Relaxed structures: MgCd4ZnSe6

One point defect at a time was put into MgCd4ZnSe6: Se vacancy (site 2 of 6); H interstitial. The perfect cell has 24 atoms. Its lattice was held, and the atoms relaxed.

A neutral Se vacancy (site 2 of 6) in MgCd4ZnSe6 (Pm), 24-atom cell, relaxed in LDA (VASP):
23
Lattice="0 -8.3714 0 7.2562 -4.1857 -0.0063 -0.0089 4.1857 10.2808" pbc="T T T"
Zn 7.215 -8.371 0.034
Zn 7.153 -4.186 0.048
Se 2.294 -8.371 0.702
Se 2.307 -4.186 0.823
Se 6.129 -10.41 0.948
Se 6.129 -6.333 0.948
Cd 1.703 0 3.212
Cd 2.589 -4.186 3.432
Cd 5.898 -9.926 3.663
Cd 5.898 -6.817 3.663
Se 5.073 -4.186 4.169
Se 1.175 -6.183 4.436
Se 1.175 -2.188 4.436
Cd 5.074 -8.371 6.203
Cd 4.881 -4.186 6.784
Mg 1.254 -2.09 7.028
Mg 1.254 2.09 7.028
Se 3.748 -6.409 7.549
Se 3.748 -1.962 7.549
Se 0 -4.186 7.855
Se 0.042 0 7.888
Cd 3.695 -6.337 10.193
Cd 3.695 -2.034 10.193

A neutral H interstitial in MgCd4ZnSe6 (Pm), 24-atom cell, relaxed in LDA (VASP):
25
Lattice="0 -8.3714 0 7.2562 -4.1857 -0.0063 -0.0089 4.1857 10.2808" pbc="T T T"
Cd 3.634 -2.088 0.094
Se 6.198 -10.501 0.646
Se 6.232 -6.314 0.623
Se 2.334 -4.229 0.814
Se 2.312 -8.348 0.869
Cd 6.367 -6.354 3.179
Cd 5.962 -2.464 3.197
Cd 2.41 -4.244 3.398
Cd 2.241 -8.165 3.453
H 4.845 -1.185 4.051
Se 4.836 -4.527 4.27
Se 4.684 -7.956 4.39
Se 0.963 -6.15 4.41
Se 1.371 -2.068 4.382
Cd 4.907 -4.208 6.858
Mg 1.213 -2.11 6.916
Mg 1.146 2.078 6.931
Cd 4.843 -8.269 7.006
Se 3.635 -2.091 7.65
Se 3.521 -6.2 7.781
Se 0.052 -4.179 7.806
Se 0.068 -0.038 7.811
Zn 0.053 -4.198 10.223
Zn 0.053 -0.046 10.238
Cd 3.672 -2.123 10.258
